Relaxed structures: Zn2ZrTi3O10

In Zn2ZrTi3O10, a fraction x of the Ti atoms was replaced by Sn. Every composition used one cell of 16 atoms with 3 of these sites, and the atoms and the lattice relaxed.

Zn2ZrTi3O10 (Cm), relaxed in HSE06:
{"group": "Cm", "cell": {"a": 9.883, "b": 3.771, "c": 10.237, "beta": 91.16}, "sites": [["O", "2a", 0.0385, 0, 0.6165], ["O", "2a", 0.0448, 0, 0.8878], ["O", "2a", 0.1889, 0.5, 0.4521], ["O", "2a", 0.1901, 0.5, 0.0528], ["O", "2a", 0.2193, 0, 0.2404], ["O", "2a", 0.2822, 0.5, 0.7555], ["O", "2a", 0.3141, 0, 0.5708], ["O", "2a", 0.3175, 0, 0.9432], ["O", "2a", 0.4363, 0.5, 0.3929], ["O", "2a", 0.4624, 0.5, 0.1073], ["Ti", "2a", 0.1377, 0, 0.0588], ["Ti", "2a", 0.3635, 0.5, 0.5725], ["Ti", "2a", 0.367, 0.5, 0.9311], ["Zn", "2a", 0.1873, 0, 0.7509], ["Zn", "2a", 0.3181, 0.5, 0.2381], ["Zr", "2a", 0.1324, 0, 0.4292]]}

Zn2ZrTi3O10 (Cm), relaxed in PBEsol:
{"group": "Cm", "cell": {"a": 9.866, "b": 3.774, "c": 10.21, "beta": 91.06}, "sites": [["O", "2a", 0.039, 0, 0.617], ["O", "2a", 0.0459, 0, 0.8865], ["O", "2a", 0.1887, 0.5, 0.4526], ["O", "2a", 0.1901, 0.5, 0.0537], ["O", "2a", 0.2212, 0, 0.2408], ["O", "2a", 0.2805, 0.5, 0.7557], ["O", "2a", 0.3138, 0, 0.5717], ["O", "2a", 0.3182, 0, 0.9431], ["O", "2a", 0.4357, 0.5, 0.3919], ["O", "2a", 0.462, 0.5, 0.1081], ["Ti", "2a", 0.1381, 0, 0.0583], ["Ti", "2a", 0.3628, 0.5, 0.5724], ["Ti", "2a", 0.3667, 0.5, 0.9312], ["Zn", "2a", 0.1875, 0, 0.7502], ["Zn", "2a", 0.3173, 0.5, 0.2378], ["Zr", "2a", 0.1325, 0, 0.4288]]}

Zn2ZrTi3O10 (Cm), relaxed in r2SCAN:
{"group": "Cm", "cell": {"a": 9.897, "b": 3.781, "c": 10.234, "beta": 91.15}, "sites": [["O", "2a", 0.0389, 0, 0.6172], ["O", "2a", 0.0458, 0, 0.8867], ["O", "2a", 0.1882, 0.5, 0.4521], ["O", "2a", 0.1904, 0.5, 0.0538], ["O", "2a", 0.2216, 0, 0.2406], ["O", "2a", 0.2802, 0.5, 0.7556], ["O", "2a", 0.314, 0, 0.572], ["O", "2a", 0.3182, 0, 0.9425], ["O", "2a", 0.4355, 0.5, 0.3919], ["O", "2a", 0.4623, 0.5, 0.1083], ["Ti", "2a", 0.1381, 0, 0.059], ["Ti", "2a", 0.363, 0.5, 0.5729], ["Ti", "2a", 0.3671, 0.5, 0.9307], ["Zn", "2a", 0.1872, 0, 0.7505], ["Zn", "2a", 0.3177, 0.5, 0.2377], ["Zr", "2a", 0.132, 0, 0.4285]]}

Zn2ZrTi2SnO10 (Cm), relaxed in PBEsol:
{"group": "Cm", "cell": {"a": 10.049, "b": 3.822, "c": 10.276, "beta": 92.01}, "sites": [["O", "2a", 0.0398, 0, 0.8891], ["O", "2a", 0.0565, 0, 0.6134], ["O", "2a", 0.1884, 0.5, 0.0533], ["O", "2a", 0.191, 0.5, 0.4428], ["O", "2a", 0.2218, 0, 0.2363], ["O", "2a", 0.2773, 0.5, 0.7612], ["O", "2a", 0.3071, 0, 0.5687], ["O", "2a", 0.3142, 0, 0.9463], ["O", "2a", 0.4405, 0.5, 0.3862], ["O", "2a", 0.4622, 0.5, 0.1094], ["Sn", "2a", 0.3638, 0.5, 0.5771], ["Ti", "2a", 0.1373, 0, 0.0588], ["Ti", "2a", 0.3657, 0.5, 0.9387], ["Zn", "2a", 0.1839, 0, 0.7575], ["Zn", "2a", 0.3171, 0.5, 0.2379], ["Zr", "2a", 0.1334, 0, 0.4231]]}

Zn2ZrTi2SnO10 (Cm), relaxed in r2SCAN:
{"group": "Cm", "cell": {"a": 10.061, "b": 3.83, "c": 10.292, "beta": 92.12}, "sites": [["O", "2a", 0.0399, 0, 0.8891], ["O", "2a", 0.0554, 0, 0.6141], ["O", "2a", 0.1889, 0.5, 0.0537], ["O", "2a", 0.1905, 0.5, 0.4441], ["O", "2a", 0.2218, 0, 0.237], ["O", "2a", 0.2775, 0.5, 0.7601], ["O", "2a", 0.3097, 0, 0.5686], ["O", "2a", 0.3139, 0, 0.9452], ["O", "2a", 0.4397, 0.5, 0.3865], ["O", "2a", 0.4624, 0.5, 0.1091], ["Sn", "2a", 0.3633, 0.5, 0.5767], ["Ti", "2a", 0.1373, 0, 0.0598], ["Ti", "2a", 0.3659, 0.5, 0.9372], ["Zn", "2a", 0.1839, 0, 0.7574], ["Zn", "2a", 0.3173, 0.5, 0.2373], ["Zr", "2a", 0.1327, 0, 0.4242]]}

Zn2ZrTiSn2O10 (Cm), relaxed in PBEsol:
{"group": "Cm", "cell": {"a": 10.188, "b": 3.889, "c": 10.366, "beta": 91.4}, "sites": [["O", "2a", 0.0328, 0, 0.8844], ["O", "2a", 0.0566, 0, 0.6151], ["O", "2a", 0.1946, 0.5, 0.0516], ["O", "2a", 0.1948, 0.5, 0.4451], ["O", "2a", 0.226, 0, 0.2438], ["O", "2a", 0.2757, 0.5, 0.7564], ["O", "2a", 0.308, 0, 0.937], ["O", "2a", 0.3107, 0, 0.5687], ["O", "2a", 0.4459, 0.5, 0.1047], ["O", "2a", 0.4472, 0.5, 0.3902], ["Sn", "2a", 0.1375, 0, 0.0619], ["Sn", "2a", 0.3655, 0.5, 0.5767], ["Ti", "2a", 0.3609, 0.5, 0.9317], ["Zn", "2a", 0.1826, 0, 0.7573], ["Zn", "2a", 0.323, 0.5, 0.2451], ["Zr", "2a", 0.1382, 0, 0.4305]]}

Zn2ZrTiSn2O10 (Cm), relaxed in r2SCAN:
{"group": "Cm", "cell": {"a": 10.19, "b": 3.889, "c": 10.37, "beta": 91.45}, "sites": [["O", "2a", 0.0339, 0, 0.8846], ["O", "2a", 0.0555, 0, 0.6155], ["O", "2a", 0.1928, 0.5, 0.0513], ["O", "2a", 0.1944, 0.5, 0.4461], ["O", "2a", 0.2255, 0, 0.2433], ["O", "2a", 0.2762, 0.5, 0.7562], ["O", "2a", 0.3084, 0, 0.9377], ["O", "2a", 0.3126, 0, 0.5688], ["O", "2a", 0.4461, 0.5, 0.3901], ["O", "2a", 0.447, 0.5, 0.1049], ["Sn", "2a", 0.138, 0, 0.0615], ["Sn", "2a", 0.3649, 0.5, 0.5765], ["Ti", "2a", 0.3619, 0.5, 0.9318], ["Zn", "2a", 0.1828, 0, 0.7567], ["Zn", "2a", 0.3228, 0.5, 0.2442], ["Zr", "2a", 0.1372, 0, 0.4307]]}

Zn2ZrSn3O10 (Cm), relaxed in PBEsol:
{"group": "Cm", "cell": {"a": 10.361, "b": 3.946, "c": 10.369, "beta": 91.12}, "sites": [["O", "2a", 0.0501, 0, 0.6126], ["O", "2a", 0.0512, 0, 0.8853], ["O", "2a", 0.1909, 0.5, 0.4448], ["O", "2a", 0.1974, 0.5, 0.0605], ["O", "2a", 0.2255, 0, 0.246], ["O", "2a", 0.2716, 0.5, 0.7515], ["O", "2a", 0.3056, 0, 0.5665], ["O", "2a", 0.3073, 0, 0.9375], ["O", "2a", 0.4454, 0.5, 0.3889], ["O", "2a", 0.4526, 0.5, 0.1124], ["Sn", "2a", 0.1399, 0, 0.0639], ["Sn", "2a", 0.3615, 0.5, 0.5716], ["Sn", "2a", 0.3643, 0.5, 0.9325], ["Zn", "2a", 0.181, 0, 0.7502], ["Zn", "2a", 0.3209, 0.5, 0.2452], ["Zr", "2a", 0.1349, 0, 0.4304]]}

Zn2ZrSn3O10 (Cm), relaxed in r2SCAN:
{"group": "Cm", "cell": {"a": 10.342, "b": 3.941, "c": 10.38, "beta": 91.0}, "sites": [["O", "2a", 0.0491, 0, 0.6131], ["O", "2a", 0.0512, 0, 0.8857], ["O", "2a", 0.1909, 0.5, 0.4457], ["O", "2a", 0.1959, 0.5, 0.0584], ["O", "2a", 0.2251, 0, 0.2451], ["O", "2a", 0.2727, 0.5, 0.752], ["O", "2a", 0.3073, 0, 0.5667], ["O", "2a", 0.3091, 0, 0.9392], ["O", "2a", 0.4445, 0.5, 0.3892], ["O", "2a", 0.4529, 0.5, 0.1119], ["Sn", "2a", 0.1402, 0, 0.0634], ["Sn", "2a", 0.3609, 0.5, 0.5719], ["Sn", "2a", 0.3642, 0.5, 0.9326], ["Zn", "2a", 0.1804, 0, 0.75], ["Zn", "2a", 0.3214, 0.5, 0.2447], ["Zr", "2a", 0.1342, 0, 0.4305]]}
